Relaxed structures: Zn5Se4Te

In Zn5Se4Te, every Zn atom was replaced by Cd, Hg or Pb. Each began in the structure of Zn5Se4Te, and the atoms and the lattice relaxed within its symmetry.

Zn5Se4Te (R3m), relaxed in r2SCAN (VASP):
{"group": "R3m", "cell": {"a": 4.073, "c": 49.838}, "sites": [["Se", "3a", 0, 0, 0.1544], ["Se", "3a", 0, 0, 0.5527], ["Se", "3a", 0, 0, 0.756], ["Se", "3a", 0, 0, 0.9509], ["Te", "3a", 0, 0, 0.354], ["Zn", "3a", 0, 0, 0.2037], ["Zn", "3a", 0, 0, 0.4068], ["Zn", "3a", 0, 0, 0.6019], ["Zn", "3a", 0, 0, 0.8053], ["Zn", "3a", 0, 0, 0.9999]]}

Zn5Se4Te (R3m), relaxed in PBEsol (VASP):
{"group": "R3m", "cell": {"a": 4.05, "c": 49.581}, "sites": [["Se", "3a", 0, 0, 0.0491], ["Se", "3a", 0, 0, 0.244], ["Se", "3a", 0, 0, 0.4474], ["Se", "3a", 0, 0, 0.8457], ["Te", "3a", 0, 0, 0.646], ["Zn", "3a", 0, 0, 0.0001], ["Zn", "3a", 0, 0, 0.1947], ["Zn", "3a", 0, 0, 0.3981], ["Zn", "3a", 0, 0, 0.5931], ["Zn", "3a", 0, 0, 0.7964]]}

Pb5Se4Te (R3m), unstable to distortion according to a learned potential, relaxed in PBEsol (VASP):
{"group": "R3m", "cell": {"a": 5.211, "c": 40.315}, "sites": [["Pb", "3a", 0, 0, 0.185], ["Pb", "3a", 0, 0, 0.3877], ["Pb", "3a", 0, 0, 0.5832], ["Pb", "3a", 0, 0, 0.7865], ["Pb", "3a", 0, 0, 0.9866], ["Se", "3a", 0, 0, 0.0573], ["Se", "3a", 0, 0, 0.255], ["Se", "3a", 0, 0, 0.4579], ["Se", "3a", 0, 0, 0.8566], ["Te", "3a", 0, 0, 0.6587]]}
